Crystal record: FePt4Pd3 (I4/mmm)

This crystal was derived from MnPt4Pd3 (I4/mmm) by replacing Mn by Fe.

Method
VASP relaxed the cell in PBEsol, with PBE PAW potentials (Fe, Pd, Pt), a 500 eV cutoff, Gaussian smearing of 0.1 eV. That geometry also served for r2SCAN+SOC (VASP).

Computing times, on virtual CPUs of a shared Intel Xeon server
Method | k-points | One run
PBEsol (VASP) | 10×10×10 | not given
r2SCAN+SOC (VASP) | 10×10×10 | not given
revTPSS (VASP) | 10×10×10 | not given
r2SCAN-L (VASP) | 10×10×10 | not given
PBEsol+DMFT (w2dynamics) | 10×10×10 | 11 min on 16 CPUs
One run is the wall time to compute the 8-atom cell from scratch, at fixed geometry with those k-points, plus any analysis of its bands, orbitals and charges, which differs between methods. DMFT's k-points and times are for primitive cells, which can have fewer atoms, and one run covers its bands and all the iterations of its loop.

The anisotropy is the energy with the spins across an axis, as a mean over such directions, less that with them along it. Here that axis is the crystal's main axis of symmetry. It is the spin-orbit part alone, with no dipolar or shape energy, for a perfectly ordered crystal at 0 K, from the magnetic force theorem on a finer k-mesh than the one listed (in the first method, 17×17×17). In tests on 17 metals, PBEsol gave the measured sign for 16, but came within a factor of two for only 10. The spins were started parallel, and another order may lie lower.

Structure
The crystal is tetragonal (I4/mmm). Its primitive cell in POSCAR format:
FePt4Pd3
1.0
0 -3.8685 0
-3.8685 0 0
1.9342 -1.9342 -7.733
Fe Pd Pt
1 3 4
Direct
0 0 0
0.5 0.5 0
0.2516 0.7484 0.4967
0.7484 0.2516 0.5033
0.6209 0.8791 0.7583
0.3791 0.1209 0.2417
0.1209 0.3791 0.7583
0.8791 0.6209 0.2417

Properties
Property | PBEsol | r2SCAN+SOC
Formation energy (eV/atom) | −0.111 | n/a
Spin moment per atom (μB) | 0.65 | 0.73
Volume per atom (Å³) | 14.47 | n/a
Magnetocrystalline anisotropy (positive for an easy axis), in meV/atom | 0.833 | n/a

It has no band gap in PBEsol, and the states at the Fermi level are mainly Pt d and Pd d. LDA in the program Quantum ESPRESSO disagrees on the spin moment per atom, giving 0.00 μB. PBEsol in the program Quantum ESPRESSO has no result, as its relaxation didn't settle in 14 steps. Dynamical mean-field theory (PBEsol+DMFT in w2dynamics; U = 6.6 eV and J = 0.82 eV on Fe d; U = 5.1 eV and J = 0.7 eV on Pd d) describes the paramagnet at 600 K. Such results depend on U and J. The paramagnet is a bad metal, in which d electrons of Fe scatter too strongly to form quasiparticles, so it has no mass enhancement. It has unscreened d moments of up to 3.0 μB.

Stability
At 0 K, the machine-learned potential MACE-MPA-0 finds no imaginary vibration in a supercell of 32 atoms.